Nb2TaIr (P42/mmc)

This crystal was derived from Ti2TaIr (P42/mmc) by replacing Ti by Nb.

We optimised the atoms and lattice with plane-wave r2SCAN in our DFT code, keeping the symmetry. For comparison we relaxed it with the hybrid HSE06 (our DFT code).

Computing times, on virtual CPUs of a shared Intel Xeon server
Method | k-points | One run
r2SCAN (our DFT code) | 7×7×7 | 56 s on 1 CPU
r2SCAN-L (VASP) | 7×7×7 | not given
r2SCAN+rVV10+SOC (our DFT code) | 7×7×7 | 89 s on 2 CPUs
HSE06 (our DFT code) | 6×6×6 | 99 s on 4 CPUs
HSEsol (our DFT code) | 6×6×6 | 1.8 min on 4 CPUs
One run is the wall time to compute the 8-atom cell from scratch, at fixed geometry with those k-points, plus any analysis of its bands, orbitals and charges, which differs between methods.

The resistivity is only the part that phonons cause in a perfect, ordered crystal, by the Boltzmann equation with harmonic phonons and no thermal expansion. In tests, half of 74 compounds measured 1.1 to 2 times r2SCAN's value, or 1.2 to 2.1 times PBEsol's, in part from their defects. A quarter measured more, carbides often several times as much, and a few about a third less than was computed. Spin-orbit coupling is left out, and can matter with Ir or Ta: in tests with Ta, W, Re, Ir and Pt, leaving it out put the resistivity 4 to 36% low. The mean over directions is the inverse of the mean conductivity, and is near a polycrystal's value. HSE06 tends to make a metal's bands too wide and its moments too large, so a GGA is often nearer to measurement.

data_Nb2TaIr
_symmetry_space_group_name_H-M 'P42/mmc'
_symmetry_Int_Tables_number 131
_cell_length_a 5.129
_cell_length_b 5.129
_cell_length_c 5.181
_cell_angle_alpha 90
_cell_angle_beta 90
_cell_angle_gamma 90
loop_
_atom_site_label
_atom_site_fract_x
_atom_site_fract_y
_atom_site_fract_z
Nb1 0.2508 0 0
Ta1 0.5 0.5 0.25
Ir1 0 0.5 0

At 0 K, r2SCAN finds no imaginary vibration in a supercell of 64 atoms.

Property | Method and value
Formation energy (eV/atom) | r2SCAN gives −0.504, HSE06 gives −0.582
Volume per atom (Å³) | r2SCAN gives 17.03, HSE06 gives 16.87
Resistivity from phonons at 300 K (mean over directions), in μΩ cm | r2SCAN gives 24.5

It has no band gap in r2SCAN, and the states at the Fermi level are mainly Nb d and Ta d. It has none in HSE06 or HSEsol either. PBEsol in our DFT code disagrees on the resistivity from phonons at 300 K (mean over directions), giving 35.1 μΩ cm.